Relaxed structures: In5AlP4Sb2

In In5AlP4Sb2, one In atom in 20 (site 1 of 5) was replaced by Ge, Ru or Sn. All runs used one cell of 48 atoms, in which the atoms and the lattice relaxed.

In5AlP4Sb2 (P1), relaxed in r2SCAN+D3(BJ)-ATM:
48
Lattice="-2.4632 -8.5287 6.9542 2.4706 -8.5281 -6.9508 8.6334 2.127 6.9522" pbc="T T T"
P 2.433 -8.527 -4.391
In 4.903 -8.53 -3.642
P 8.602 -6.401 -0.901
Sb 1.333 -14.924 -0.804
Sb 1.331 -10.66 -0.805
Sb 4.872 -8.531 -0.823
Sb 1.329 -6.396 -0.806
Sb 4.87 -4.266 -0.824
Sb 1.327 -2.131 -0.807
In 7.502 -8.533 0.035
In 10.944 -6.401 0.035
Al 3.743 -10.663 0.218
Al 3.741 -6.399 0.217
Al 3.739 -2.135 0.216
P 3.737 -14.927 2.576
P -0.032 -12.792 2.563
P 3.735 -10.662 2.576
P -0.034 -8.528 2.562
P 7.43 -8.532 2.616
P 3.733 -6.398 2.575
P -0.036 -4.263 2.561
P 7.428 -4.268 2.615
P 3.731 -2.134 2.574
In 2.438 -12.795 3.311
In 2.436 -8.53 3.31
In 2.435 -4.266 3.309
In 9.893 -8.533 3.383
In 9.891 -4.269 3.382
In 6.199 -10.664 3.459
In 6.197 -6.4 3.458
In 6.195 -2.136 3.457
P 6.137 -10.665 6.053
Sb 2.405 -8.531 6.129
P 6.135 -6.401 6.052
Sb 2.404 -4.267 6.129
P 6.133 -2.137 6.051
In 5.037 -12.797 6.988
In 8.479 -10.665 6.988
In 5.035 -8.533 6.987
In 8.477 -6.401 6.987
In 5.033 -4.269 6.986
In 8.475 -2.137 6.987
Al 1.274 -6.399 7.169
P 4.963 -8.532 9.568
P 4.962 -4.268 9.567
In 7.426 -8.533 10.336
In 7.424 -4.269 10.335
In 3.73 -6.4 10.411

Ge substituting for In (site 1 of 5) in In5AlP4Sb2 (P1), 1 in 20, relaxed in r2SCAN:
48
Lattice="-2.4666 -8.574 6.9705 2.4943 -8.5858 -6.9752 8.626 2.1329 6.955" pbc="T T T"
P 2.444 -8.579 -4.548
In 4.939 -8.593 -3.701
Sb 1.361 -10.71 -0.862
Sb 4.914 -8.566 -0.863
Sb 1.345 -6.425 -0.858
Sb 1.281 -15.08 -0.751
P 8.785 -6.436 -0.831
Sb 4.887 -4.287 -0.835
Sb 1.254 -2.085 -0.754
In 7.57 -8.592 0.021
Ge 11.001 -6.453 0.037
Al 3.779 -10.717 0.189
Al 3.758 -6.438 0.194
Al 3.743 -2.139 0.223
P 3.773 -15.015 2.609
P -0.021 -12.833 2.579
P 3.747 -10.719 2.553
P -0.025 -8.578 2.563
P 7.417 -8.589 2.595
P 3.737 -6.444 2.555
P -0.047 -4.327 2.584
P 7.412 -4.298 2.612
P 3.724 -2.163 2.578
In 2.466 -12.861 3.305
In 2.456 -8.583 3.303
In 9.89 -8.61 3.304
In 2.439 -4.315 3.312
In 9.887 -4.29 3.308
In 6.212 -10.731 3.45
In 6.203 -6.449 3.454
In 6.198 -2.16 3.462
P 6.138 -10.717 6.048
Sb 2.405 -8.583 6.138
P 6.127 -6.444 6.052
Sb 2.352 -4.318 6.144
P 6.097 -2.176 6.056
In 5.085 -12.862 7.01
In 8.477 -10.706 6.995
In 5.05 -8.582 7.002
In 8.48 -6.441 6.975
In 5.009 -4.325 7.001
In 8.438 -2.186 7.002
Al 1.263 -6.473 7.223
P 4.945 -8.592 9.586
P 4.935 -4.291 9.588
In 7.401 -8.563 10.352
In 7.39 -4.337 10.356
In 3.776 -6.443 10.459

Ge substituting for In (site 1 of 5) in In5AlP4Sb2 (P1), 1 in 20, relaxed in PBEsol:
48
Lattice="-2.4516 -8.5305 6.9376 2.4842 -8.544 -6.9425 8.5817 2.1198 6.9223" pbc="T T T"
P 2.434 -8.537 -4.526
In 4.913 -8.552 -3.694
Sb 1.362 -10.65 -0.859
Sb 4.892 -8.523 -0.87
Sb 1.343 -6.393 -0.856
P 8.734 -6.407 -0.83
Sb 4.864 -4.269 -0.839
Sb 1.284 -14.996 -0.745
Sb 1.248 -2.082 -0.748
In 7.533 -8.552 0.019
Ge 10.947 -6.422 0.03
Al 3.77 -10.662 0.194
Al 3.745 -6.409 0.199
Al 3.727 -2.131 0.227
P -0.022 -8.534 2.549
P 3.765 -14.941 2.613
P -0.016 -12.767 2.565
P 3.736 -10.666 2.553
P 7.381 -8.549 2.581
P 3.725 -6.413 2.556
P -0.045 -4.305 2.57
P 7.375 -4.279 2.6
P 3.709 -2.153 2.579
In 2.458 -12.799 3.282
In 9.844 -8.57 3.286
In 2.445 -8.541 3.28
In 2.427 -4.295 3.289
In 9.841 -4.272 3.289
In 6.188 -10.68 3.436
In 6.178 -6.42 3.44
In 6.171 -2.152 3.448
P 6.106 -10.665 6.018
P 6.091 -6.414 6.023
P 6.057 -2.17 6.026
Sb 2.393 -8.543 6.1
Sb 2.334 -4.299 6.107
In 8.433 -6.409 6.939
In 5.063 -12.8 6.976
In 8.434 -10.648 6.96
In 5.023 -8.542 6.969
In 4.976 -4.308 6.968
In 8.386 -2.182 6.967
Al 1.264 -6.445 7.199
P 4.923 -8.551 9.541
P 4.913 -4.271 9.543
In 7.368 -8.522 10.305
In 7.356 -4.317 10.31
In 3.764 -6.413 10.415

Ge substituting for In (site 1 of 5) in In5AlP4Sb2 (P1), 1 in 20, relaxed in r2SCAN+D3(BJ)-ATM:
48
Lattice="-2.4569 -8.541 6.9432 2.4847 -8.5525 -6.9473 8.5915 2.1243 6.9271" pbc="T T T"
P 2.435 -8.546 -4.53
In 4.918 -8.56 -3.688
Sb 1.358 -10.667 -0.859
Sb 4.895 -8.532 -0.863
Sb 1.342 -6.4 -0.856
P 8.749 -6.411 -0.829
Sb 4.867 -4.271 -0.834
Sb 1.278 -15.021 -0.746
Sb 1.25 -2.079 -0.75
In 7.541 -8.558 0.021
Ge 10.957 -6.428 0.035
Al 3.767 -10.674 0.19
Al 3.744 -6.413 0.194
Al 3.729 -2.131 0.223
P 3.734 -10.677 2.545
P 3.723 -6.419 2.548
P 3.759 -14.957 2.603
P -0.02 -12.783 2.569
P 7.387 -8.556 2.585
P -0.025 -8.545 2.553
P -0.047 -4.31 2.575
P 7.382 -4.282 2.602
P 3.709 -2.155 2.571
In 2.457 -12.811 3.29
In 9.852 -8.576 3.29
In 2.446 -8.55 3.289
In 2.429 -4.299 3.297
In 9.849 -4.274 3.293
In 6.187 -10.69 3.436
In 6.179 -6.424 3.44
In 6.173 -2.152 3.448
P 6.111 -10.676 6.023
P 6.099 -6.419 6.027
P 6.069 -2.168 6.03
Sb 2.395 -8.551 6.112
Sb 2.341 -4.303 6.119
In 8.444 -6.415 6.946
In 5.065 -12.814 6.981
In 8.442 -10.663 6.966
In 5.03 -8.549 6.975
In 4.987 -4.309 6.974
In 8.402 -2.179 6.972
Al 1.259 -6.449 7.197
P 4.924 -8.559 9.55
P 4.915 -4.275 9.552
In 7.372 -8.53 10.312
In 7.361 -4.321 10.317
In 3.76 -6.418 10.42

Ru substituting for In (site 1 of 5) in In5AlP4Sb2 (P1), 1 in 20, relaxed in r2SCAN:
48
Lattice="-2.4378 -8.4999 6.9463 2.4447 -8.5048 -6.95 8.6594 2.1235 6.9896" pbc="T T T"
P 2.491 -8.503 -4.605
In 1.295 -10.604 -3.643
In 4.894 -8.512 -3.612
In 1.287 -6.401 -3.65
Sb 1.353 -10.64 -0.852
Sb 1.346 -6.353 -0.857
P 8.76 -6.371 -0.885
Sb 4.91 -8.496 -0.799
Sb 4.854 -4.227 -0.803
Sb 1.171 -15.132 -0.668
Sb 1.165 -1.88 -0.667
In 7.575 -8.48 0.03
Al 3.757 -10.627 0.229
Al 3.746 -6.376 0.226
Ru 10.773 -6.377 0.174
Al 3.682 -2.096 0.24
P 3.719 -14.88 2.592
P -0.029 -12.702 2.579
P 3.754 -10.625 2.586
P -0.019 -8.503 2.566
P 7.471 -8.5 2.612
P 3.755 -6.38 2.584
P -0.026 -4.296 2.583
P 7.464 -4.256 2.614
P 3.747 -2.132 2.596
In 2.44 -12.743 3.323
In 2.451 -8.502 3.324
In 2.449 -4.26 3.323
In 6.228 -10.62 3.464
In 6.23 -6.379 3.461
In 6.223 -2.139 3.471
P 6.182 -10.621 6.061
Sb 2.438 -8.503 6.147
P 6.175 -6.38 6.064
Sb 2.39 -4.283 6.145
P 6.161 -2.148 6.067
In 5.092 -12.765 6.975
In 8.52 -10.66 7.029
In 5.079 -8.505 7.012
In 8.516 -6.374 7.021
In 5.043 -4.271 7.006
In 8.503 -2.099 7.029
Al 1.241 -6.413 7.189
P 4.997 -8.497 9.59
P 5.001 -4.255 9.587
In 7.433 -8.468 10.449
In 3.751 -6.372 10.417
In 7.438 -4.29 10.441

Ru substituting for In (site 1 of 5) in In5AlP4Sb2 (P1), 1 in 20, relaxed in PBEsol:
48
Lattice="-2.4329 -8.47 6.916 2.4477 -8.4735 -6.9151 8.6153 2.11 6.9423" pbc="T T T"
P 2.466 -8.472 -4.614
In 4.87 -8.481 -3.624
Sb 1.358 -10.595 -0.857
Sb 1.347 -6.335 -0.862
Sb 4.891 -8.467 -0.818
P 8.729 -6.346 -0.844
Sb 4.837 -4.221 -0.814
Sb 1.19 -15.065 -0.664
Sb 1.173 -1.889 -0.668
In 7.542 -8.456 0.034
Ru 10.76 -6.363 0.131
Al 3.753 -10.588 0.232
Al 3.737 -6.36 0.229
Al 3.685 -2.1 0.241
P 3.723 -14.829 2.602
P -0.024 -12.657 2.564
P 3.742 -10.588 2.585
P -0.018 -8.471 2.552
P 7.432 -8.474 2.599
P 3.74 -6.36 2.583
P -0.029 -4.28 2.567
P 7.423 -4.242 2.602
P 3.726 -2.126 2.592
In 2.436 -12.7 3.293
In 2.441 -8.474 3.296
In 9.906 -8.456 3.302
In 9.899 -4.265 3.295
In 2.436 -4.248 3.292
In 6.203 -10.587 3.446
In 6.203 -6.361 3.441
In 6.193 -2.133 3.453
P 6.148 -10.586 6.03
P 6.136 -6.361 6.03
P 6.119 -2.145 6.036
Sb 2.421 -8.476 6.107
Sb 2.375 -4.266 6.103
In 5.064 -12.715 6.951
In 8.479 -10.618 6.978
In 5.053 -8.478 6.98
In 8.468 -6.359 6.971
In 5.015 -4.263 6.975
In 8.453 -2.11 6.979
Al 1.251 -6.389 7.166
P 4.968 -8.472 9.547
P 4.969 -4.244 9.543
In 7.4 -8.444 10.374
In 3.743 -6.355 10.385
In 7.4 -4.279 10.37

Ru substituting for In (site 1 of 5) in In5AlP4Sb2 (P1), 1 in 20, relaxed in r2SCAN+D3(BJ)-ATM:
48
Lattice="-2.4279 -8.4662 6.9197 2.4351 -8.471 -6.9229 8.6259 2.1148 6.963" pbc="T T T"
P 2.484 -8.47 -4.586
In 1.292 -10.56 -3.628
In 4.875 -8.48 -3.596
In 1.284 -6.378 -3.636
Sb 1.343 -6.328 -0.855
P 8.715 -6.344 -0.888
Sb 1.35 -10.598 -0.849
Sb 4.891 -8.463 -0.796
Sb 4.832 -4.21 -0.801
Sb 1.169 -15.073 -0.664
Sb 1.161 -1.871 -0.662
In 7.546 -8.446 0.03
Al 3.743 -10.585 0.231
Al 3.733 -6.351 0.228
Ru 10.722 -6.351 0.172
Al 3.667 -2.088 0.241
P 3.705 -14.821 2.585
P -0.029 -12.651 2.57
P 3.742 -10.583 2.58
P -0.018 -8.47 2.557
P 7.444 -8.466 2.602
P 3.742 -6.355 2.578
P -0.026 -4.28 2.573
P 7.436 -4.24 2.604
P 3.734 -2.124 2.589
In 2.431 -12.693 3.31
In 2.442 -8.469 3.312
In 2.439 -4.243 3.309
In 6.207 -6.354 3.447
In 6.205 -10.578 3.451
In 6.2 -2.131 3.457
P 6.158 -10.579 6.036
P 6.15 -6.355 6.039
P 6.136 -2.14 6.042
Sb 2.43 -8.47 6.123
Sb 2.379 -4.267 6.12
In 5.07 -12.714 6.947
In 8.487 -10.619 7.001
In 5.061 -8.472 6.986
In 8.481 -6.349 6.994
In 5.023 -4.254 6.98
In 8.47 -2.092 7.001
Al 1.238 -6.388 7.162
P 4.979 -8.464 9.555
P 4.983 -4.238 9.551
In 7.405 -8.436 10.413
In 3.735 -6.347 10.374
In 7.411 -4.273 10.404

Sn substituting for In (site 1 of 5) in In5AlP4Sb2 (P1), 1 in 20, relaxed in r2SCAN:
48
Lattice="-2.4792 -8.6075 6.9888 2.4968 -8.6141 -6.9907 8.6572 2.1445 6.9727" pbc="T T T"
P 2.452 -8.611 -4.421
In 4.97 -8.62 -3.676
P 8.669 -6.462 -0.892
Sb 1.346 -15.029 -0.813
Sb 1.347 -10.751 -0.831
Sb 4.905 -8.606 -0.84
Sb 1.339 -6.458 -0.83
Sb 4.896 -4.309 -0.836
Sb 1.332 -2.193 -0.814
In 7.558 -8.64 0.036
Sn 11.035 -6.469 0.017
Al 3.775 -10.764 0.205
Al 3.763 -6.46 0.208
Al 3.783 -2.15 0.228
P 3.762 -15.068 2.598
P -0.028 -12.9 2.583
P 3.753 -10.759 2.571
P -0.03 -8.608 2.572
P 7.44 -8.619 2.615
P 3.746 -6.465 2.573
P -0.041 -4.32 2.585
P 7.437 -4.312 2.624
P 3.742 -2.164 2.588
In 2.466 -12.908 3.312
In 2.46 -8.612 3.31
In 2.452 -4.324 3.318
In 9.908 -8.648 3.356
In 9.906 -4.289 3.358
In 6.228 -10.768 3.459
In 6.222 -6.469 3.465
In 6.224 -2.162 3.467
P 6.147 -10.759 6.065
P 6.146 -6.463 6.07
P 6.128 -2.172 6.069
Sb 2.41 -8.613 6.153
Sb 2.387 -4.315 6.159
In 5.07 -12.895 7.034
In 8.485 -10.732 7.02
In 5.063 -8.61 7.014
In 8.5 -6.463 6.999
In 5.044 -4.326 7.015
In 8.467 -2.198 7.023
Al 1.295 -6.476 7.226
P 4.957 -8.62 9.604
P 4.952 -4.304 9.607
In 7.428 -8.602 10.334
In 7.422 -4.33 10.337
In 3.762 -6.464 10.443

Sn substituting for In (site 1 of 5) in In5AlP4Sb2 (P1), 1 in 20, relaxed in PBEsol:
48
Lattice="-2.4621 -8.5589 6.9571 2.4865 -8.5683 -6.96 8.6125 2.1297 6.9432" pbc="T T T"
P 2.442 -8.564 -4.401
In 4.943 -8.576 -3.666
P 8.619 -6.43 -0.89
Sb 1.352 -14.935 -0.81
Sb 1.348 -10.69 -0.828
Sb 4.882 -8.56 -0.844
Sb 1.336 -6.422 -0.826
Sb 4.871 -4.289 -0.84
Sb 1.331 -2.19 -0.811
In 7.52 -8.595 0.035
Sn 10.983 -6.437 0.011
Al 3.764 -10.706 0.21
Al 3.749 -6.427 0.214
Al 3.77 -2.141 0.234
P 3.754 -14.986 2.601
P -0.022 -12.827 2.568
P 3.742 -10.701 2.572
P -0.025 -8.559 2.556
P 7.405 -8.573 2.602
P 3.734 -6.431 2.574
P -0.038 -4.296 2.571
P 7.401 -4.291 2.612
P 3.727 -2.154 2.59
In 2.457 -12.838 3.291
In 2.449 -8.567 3.288
In 9.862 -8.604 3.342
In 2.439 -4.302 3.297
In 9.859 -4.27 3.344
In 6.205 -10.712 3.447
In 6.197 -6.436 3.454
In 6.197 -2.153 3.455
P 6.114 -10.702 6.036
P 6.112 -6.43 6.043
P 6.09 -2.163 6.041
Sb 2.4 -8.567 6.115
Sb 2.373 -4.293 6.123
In 5.049 -12.828 7.001
In 8.44 -10.673 6.987
In 5.037 -8.565 6.984
In 8.454 -6.43 6.966
In 5.016 -4.306 6.985
In 8.416 -2.19 6.991
Al 1.297 -6.443 7.203
P 4.936 -8.574 9.56
P 4.93 -4.282 9.564
In 7.395 -8.557 10.291
In 7.388 -4.31 10.295
In 3.75 -6.43 10.403

Sn substituting for In (site 1 of 5) in In5AlP4Sb2 (P1), 1 in 20, relaxed in r2SCAN+D3(BJ)-ATM:
48
Lattice="-2.4704 -8.576 6.9605 2.4866 -8.5811 -6.9611 8.623 2.1367 6.9433" pbc="T T T"
P 2.441 -8.578 -4.402
In 4.949 -8.587 -3.663
P 8.632 -6.437 -0.889
Sb 1.342 -14.971 -0.808
Sb 1.343 -10.711 -0.827
Sb 4.885 -8.573 -0.838
Sb 1.335 -6.434 -0.826
Sb 4.876 -4.293 -0.834
Sb 1.328 -2.187 -0.811
In 7.527 -8.607 0.036
Sn 10.991 -6.444 0.015
Al 3.761 -10.723 0.206
Al 3.75 -6.436 0.209
Al 3.77 -2.142 0.228
P 3.747 -15.011 2.593
P -0.029 -12.852 2.573
P 3.738 -10.719 2.564
P -0.03 -8.576 2.563
P 7.409 -8.586 2.605
P 3.732 -6.441 2.566
P -0.041 -4.304 2.575
P 7.406 -4.296 2.614
P 3.727 -2.156 2.58
In 2.455 -12.859 3.297
In 2.45 -8.58 3.296
In 9.869 -8.615 3.341
In 2.442 -4.307 3.303
In 9.868 -4.272 3.342
In 6.203 -10.728 3.445
In 6.197 -6.444 3.451
In 6.199 -2.153 3.452
P 6.119 -10.719 6.039
P 6.118 -6.439 6.044
P 6.1 -2.164 6.043
Sb 2.399 -8.581 6.126
Sb 2.376 -4.3 6.131
In 5.049 -12.847 7.005
In 8.449 -10.69 6.99
In 5.042 -8.578 6.987
In 8.464 -6.439 6.969
In 5.023 -4.31 6.987
In 8.431 -2.19 6.992
Al 1.291 -6.452 7.199
P 4.936 -8.588 9.566
P 4.931 -4.288 9.569
In 7.398 -8.57 10.292
In 7.393 -4.314 10.295
In 3.746 -6.44 10.401
